Relaxed structures: YGe2TaO8

One point defect at a time was put into YGe2TaO8: O vacancy (site 1 of 2); Ge vacancy (site 2 of 2). The perfect cell has 24 atoms. Its lattice was held, and the atoms relaxed.

YGe2TaO8 (I-4), relaxed in HSE06 (VASP):
{"group": "I-4", "cell": {"a": 4.859, "c": 10.677}, "sites": [["Ge", "2a", 0, 0, 0], ["Ge", "2c", 0, 0.5, 0.25], ["O", "8g", 0.1554, 0.2652, 0.9118], ["O", "8g", 0.1852, 0.7709, 0.3224], ["Ta", "2d", 0, 0.5, 0.75], ["Y", "2b", 0, 0, 0.5]]}

A neutral O vacancy (site 1 of 2) in YGe2TaO8 (I-4), 24-atom cell, relaxed in HSE06 (VASP):
23
Lattice="-2.4294 -2.4294 5.3384 2.4294 2.4294 5.3384 -4.8587 4.8587 0" pbc="T T T"
O -1.271 0.746 0.919
O -3.506 4.14 0.865
Ta -2.601 4.738 2.632
Ta -2.401 0.007 2.659
O -4.008 3.751 3.356
O -0.871 1.15 3.454
O -3.02 6.005 4.325
O -1.671 -1.075 4.417
O -3.188 1.15 4.449
O -1.686 3.747 4.363
Ge -2.398 -2.386 5.321
Ge -2.418 2.447 5.352
Y 0.006 4.822 5.362
Y -4.801 4.897 5.351
O -1.128 1.676 6.266
O -3.649 3.243 6.338
O -1.143 -0.899 7.2
O -3.769 0.904 7.216
O -1.082 3.946 7.277
O -3.761 5.777 7.254
Ge -2.431 0.031 7.983
Ge -2.615 4.59 8.192
O -1.56 1.356 8.773

A neutral O vacancy (site 1 of 2) in YGe2TaO8 (I-4), 24-atom cell, relaxed in PBEsol (VASP):
23
Lattice="-2.4337 -2.4337 5.3259 2.4337 2.4337 5.3259 -4.8674 4.8674 0" pbc="T T T"
O -1.276 0.767 0.933
O -3.503 4.138 0.86
Ta -2.598 4.747 2.628
Ta -2.406 0.009 2.653
O -4.018 3.759 3.361
O -0.878 1.152 3.465
O -1.68 3.755 4.344
O -3.031 6.017 4.308
O -1.66 -1.074 4.398
O -3.212 1.148 4.429
Ge -2.404 -2.385 5.316
Ge -2.423 2.448 5.341
Y -0.001 4.827 5.348
Y -4.801 4.905 5.333
O -1.131 1.659 6.262
O -3.655 3.261 6.342
O -1.139 -0.907 7.164
O -3.778 0.909 7.184
O -1.084 3.949 7.245
O -3.765 5.796 7.219
Ge -2.433 0.03 7.96
Ge -2.632 4.59 8.182
O -1.559 1.363 8.769

A neutral O vacancy (site 1 of 2) in YGe2TaO8 (I-4), 24-atom cell, relaxed in r2SCAN (VASP):
23
Lattice="-2.4368 -2.4368 5.3575 2.4368 2.4368 5.3575 -4.8736 4.8736 0" pbc="T T T"
O -1.277 0.754 0.923
O -3.52 4.15 0.868
Ta -2.612 4.75 2.64
Ta -2.406 0.008 2.669
O -4.024 3.761 3.372
O -0.871 1.151 3.468
O -3.028 6.023 4.339
O -1.672 -1.077 4.434
O -1.687 3.755 4.375
O -3.2 1.152 4.466
Ge -2.408 -2.391 5.34
Ge -2.425 2.455 5.372
Y 0.002 4.838 5.378
Y -4.812 4.912 5.369
O -1.133 1.675 6.29
O -3.659 3.257 6.365
O -1.143 -0.902 7.222
O -3.784 0.907 7.238
O -1.083 3.959 7.301
O -3.77 5.797 7.278
Ge -2.438 0.033 8.009
Ge -2.625 4.602 8.226
O -1.564 1.364 8.807

A neutral Ge vacancy (site 2 of 2) in YGe2TaO8 (I-4), 24-atom cell, spin-polarized, relaxed in HSE06 (VASP):
23
Lattice="-2.4294 -2.4294 5.3384 2.4294 2.4294 5.3384 -4.8587 4.8587 0" pbc="T T T"
Y -2.429 2.429 0.051
O -1.306 0.705 0.945
O -3.553 4.154 0.945
Ge -4.757 2.404 2.674
Ge -0.102 2.454 2.674
O -0.93 1.103 3.458
O -3.928 3.756 3.458
O -3.223 1.045 4.219
O -1.636 3.814 4.219
O -1.7 -1.134 4.385
O -3.158 5.992 4.385
Y 0 0 5.3
O -1.069 1.619 6.451
O -3.789 3.239 6.451
O -1.202 -0.808 7.202
O -3.784 0.947 7.184
O -1.074 3.912 7.184
O -3.657 5.667 7.202
Ta 0.022 2.362 8.015
Ta -4.881 2.497 8.015
O -1.598 1.262 8.846
O -3.261 3.597 8.846
Ge 0 0 10.676

A neutral Ge vacancy (site 2 of 2) in YGe2TaO8 (I-4), 24-atom cell, spin-polarized, relaxed in PBEsol (VASP):
23
Lattice="-2.4337 -2.4337 5.3259 2.4337 2.4337 5.3259 -4.8674 4.8674 0" pbc="T T T"
Ge 0 0 0.014
O -1.319 0.712 0.965
O -3.548 4.155 0.965
Ge -4.711 2.398 2.68
Ge -0.156 2.47 2.68
O -0.961 1.102 3.485
O -3.906 3.765 3.485
O -3.281 1.049 4.11
O -1.587 3.818 4.11
O -1.709 -1.123 4.382
O -3.158 5.99 4.382
Y 0 0 5.335
O -1.043 1.569 6.497
O -3.824 3.298 6.497
O -3.783 0.952 7.078
O -1.085 3.915 7.078
O -1.268 -0.835 7.183
O -3.599 5.702 7.183
Ta -0.016 2.345 7.989
Ta -4.851 2.522 7.989
O -1.593 1.206 8.878
O -3.275 3.661 8.878
Y -2.434 2.434 10.65

A neutral Ge vacancy (site 2 of 2) in YGe2TaO8 (I-4), 24-atom cell, spin-polarized, relaxed in r2SCAN (VASP):
23
Lattice="-2.4368 -2.4368 5.3575 2.4368 2.4368 5.3575 -4.8736 4.8736 0" pbc="T T T"
Ge 0 0 0.003
Y -2.437 2.437 0.038
O -1.309 0.71 0.956
O -3.564 4.163 0.956
Ge -4.758 2.409 2.686
Ge -0.115 2.465 2.686
O -0.941 1.105 3.479
O -3.933 3.769 3.479
O -3.238 1.049 4.21
O -1.636 3.824 4.21
O -1.703 -1.14 4.399
O -3.171 6.014 4.399
Y 0 0 5.332
O -1.071 1.62 6.49
O -3.803 3.254 6.49
O -1.217 -0.808 7.226
O -3.793 0.951 7.184
O -1.08 3.922 7.184
O -3.656 5.681 7.226
Ta 0.009 2.363 8.044
Ta -4.882 2.51 8.044
O -1.607 1.256 8.893
O -3.266 3.618 8.893
